Relaxed structures: Ir3Si

Biaxial strain was applied to Ir3Si in the (001) plane. Positive strain is tensile. The atoms and the rest of the lattice relaxed, so that the only stress is the imposed one.

Ir3Si (I4/mcm), relaxed in r2SCAN (VASP):
{"group": "I4/mcm", "cell": {"a": 5.254, "c": 7.994}, "sites": [["Ir", "4a", 0, 0, 0.25], ["Ir", "8h", 0.1839, 0.3161, 0.5], ["Si", "4b", 0, 0.5, 0.25]]}

Ir3Si (I4/mcm), relaxed in MS1 (VASP):
{"group": "I4/mcm", "cell": {"a": 5.198, "c": 7.954}, "sites": [["Ir", "4a", 0, 0, 0.25], ["Ir", "8h", 0.1863, 0.3137, 0.5], ["Si", "4b", 0, 0.5, 0.25]]}

Ir3Si (I4/mcm), +1.5% biaxial strain in the (001) plane, relaxed in r2SCAN (VASP):
{"group": "I4/mcm", "cell": {"a": 5.333, "c": 7.888}, "sites": [["Ir", "4a", 0, 0, 0.25], ["Ir", "8h", 0.1832, 0.3168, 0.5], ["Si", "4b", 0, 0.5, 0.25]]}

Ir3Si (I4/mcm), +1.5% biaxial strain in the (001) plane, relaxed in PBEsol (VASP):
{"group": "I4/mcm", "cell": {"a": 5.304, "c": 7.876}, "sites": [["Ir", "4a", 0, 0, 0.25], ["Ir", "8h", 0.1849, 0.3151, 0.5], ["Si", "4b", 0, 0.5, 0.25]]}

Ir3Si (I4/mcm), +1.5% biaxial strain in the (001) plane, relaxed in MS1 (VASP):
{"group": "I4/mcm", "cell": {"a": 5.276, "c": 7.85}, "sites": [["Ir", "4a", 0, 0, 0.25], ["Ir", "8h", 0.1861, 0.3139, 0.5], ["Si", "4b", 0, 0.5, 0.25]]}

Ir3Si (I4/mcm), +3% biaxial strain in the (001) plane, relaxed in r2SCAN (VASP):
{"group": "I4/mcm", "cell": {"a": 5.412, "c": 7.779}, "sites": [["Ir", "4a", 0, 0, 0.25], ["Ir", "8h", 0.1826, 0.3174, 0.5], ["Si", "4b", 0, 0.5, 0.25]]}

Ir3Si (I4/mcm), +3% biaxial strain in the (001) plane, relaxed in PBEsol (VASP):
{"group": "I4/mcm", "cell": {"a": 5.382, "c": 7.763}, "sites": [["Ir", "4a", 0, 0, 0.25], ["Ir", "8h", 0.1847, 0.3153, 0.5], ["Si", "4b", 0, 0.5, 0.25]]}

Ir3Si (I4/mcm), +3% biaxial strain in the (001) plane, relaxed in MS1 (VASP):
{"group": "I4/mcm", "cell": {"a": 5.354, "c": 7.743}, "sites": [["Ir", "4a", 0, 0, 0.25], ["Ir", "8h", 0.186, 0.314, 0.5], ["Si", "4b", 0, 0.5, 0.25]]}

Ir3Si (I4/mcm), +4.5% biaxial strain in the (001) plane, relaxed in r2SCAN (VASP):
{"group": "I4/mcm", "cell": {"a": 5.491, "c": 7.663}, "sites": [["Ir", "4a", 0, 0, 0.25], ["Ir", "8h", 0.1819, 0.3181, 0.5], ["Si", "4b", 0, 0.5, 0.25]]}

Ir3Si (I4/mcm), +4.5% biaxial strain in the (001) plane, relaxed in PBEsol (VASP):
{"group": "I4/mcm", "cell": {"a": 5.46, "c": 7.645}, "sites": [["Ir", "4a", 0, 0, 0.25], ["Ir", "8h", 0.1845, 0.3155, 0.5], ["Si", "4b", 0, 0.5, 0.25]]}

Ir3Si (I4/mcm), +4.5% biaxial strain in the (001) plane, relaxed in MS1 (VASP):
{"group": "I4/mcm", "cell": {"a": 5.432, "c": 7.633}, "sites": [["Ir", "4a", 0, 0, 0.25], ["Ir", "8h", 0.1858, 0.3142, 0.5], ["Si", "4b", 0, 0.5, 0.25]]}

Ir3Si (I4/mcm), +4.5% biaxial strain in the (001) plane, other dimensions held, relaxed in r2SCAN (VASP):
{"group": "I4/mcm", "cell": {"a": 5.491, "c": 7.992}, "sites": [["Ir", "4a", 0, 0, 0.25], ["Ir", "8h", 0.1801, 0.3199, 0.5], ["Si", "4b", 0, 0.5, 0.25]]}

Ir3Si (I4/mcm), +4.5% biaxial strain in the (001) plane, other dimensions held, relaxed in PBEsol (VASP):
{"group": "I4/mcm", "cell": {"a": 5.46, "c": 7.983}, "sites": [["Ir", "4a", 0, 0, 0.25], ["Ir", "8h", 0.1823, 0.3177, 0.5], ["Si", "4b", 0, 0.5, 0.25]]}

Ir3Si (I4/mcm), +4.5% biaxial strain in the (001) plane, other dimensions held, relaxed in MS1 (VASP):
{"group": "I4/mcm", "cell": {"a": 5.432, "c": 7.954}, "sites": [["Ir", "4a", 0, 0, 0.25], ["Ir", "8h", 0.1834, 0.3166, 0.5], ["Si", "4b", 0, 0.5, 0.25]]}
